Cu2TiAs2 (P-3m1)

This crystal was derived from Cu2HfAs2 (P-3m1) by replacing Hf by Ti.

Method
We optimised the atoms and lattice with plane-wave r2SCAN, keeping the symmetry. For comparison we relaxed it with the hybrid HSE06 and PBEsol.

Computing times, on virtual CPUs of a shared AMD EPYC server
Method | k-points | One run
r2SCAN | 10×10×6 | 35 s on 1 CPU
PBEsol | 10×10×6 | 23 s on 1 CPU
r2SCAN+D3(BJ)+SOC | 10×10×6 | 56 s on 1 CPU
HSE06 | 8×8×5 | 28 s on 4 CPUs
HSE12s | 8×8×5 | 33 s on 4 CPUs
PBEsol+DMFT (w2dynamics) | 14×14×8 | not given
One run is the wall time to compute the 5-atom cell from scratch, at fixed geometry with those k-points, plus any analysis of its bands, orbitals and charges, which differs between methods. DMFT's k-points and times are for primitive cells, which can have fewer atoms, and one run covers its bands and all the iterations of its loop.

HSE06 tends to make a metal's bands too wide and its moments too large, so a GGA is often nearer to measurement. The density of states is a broadened average over interpolated bands, and can be 20% or more from the value at the Fermi level itself.

Structure
data_Cu2TiAs2
_symmetry_space_group_name_H-M 'P-3m1'
_symmetry_Int_Tables_number 164
_cell_length_a 3.835
_cell_length_b 3.835
_cell_length_c 6.261
_cell_angle_alpha 90
_cell_angle_beta 90
_cell_angle_gamma 120
loop_
_atom_site_label
_atom_site_fract_x
_atom_site_fract_y
_atom_site_fract_z
Cu1 0.3333 0.6667 0.3749
As1 0.6667 0.3333 0.232
Ti1 0 0 0

Stability
At 0 K, r2SCAN finds no imaginary vibration at the zone centre.

Properties
Property | Method and value
Formation energy (eV/atom) | r2SCAN gives −0.416, HSE06 gives −0.433, PBEsol gives −0.345
Volume per atom (Å³) | r2SCAN gives 15.95, HSE06 gives 16.03, PBEsol gives 15.56
Bulk modulus (GPa) | HSE06 gives 115, PBEsol gives 124
Density of states at E_F (states/eV per atom) | r2SCAN gives 0.23, HSE06 gives 0.15, PBEsol gives 0.26
Shear modulus (GPa) | HSE06 gives 52, PBEsol gives 47
Debye temperature from elasticity (K) | HSE06 gives 368, PBEsol gives 350

It has no band gap in r2SCAN, and the states at the Fermi level are mainly Ti d. It has none in HSE06 or HSE12s either. Dynamical mean-field theory (PBEsol+DMFT in w2dynamics; U = 3.7 eV and J = 0.57 eV on Ti d; a static U of 2 eV on As p) describes the paramagnet at 600 K. Such results depend on U and J, and some true Mott insulators stay metals. The paramagnet is a Fermi liquid. It has a mass enhancement of 1.2 and no large unscreened d moment.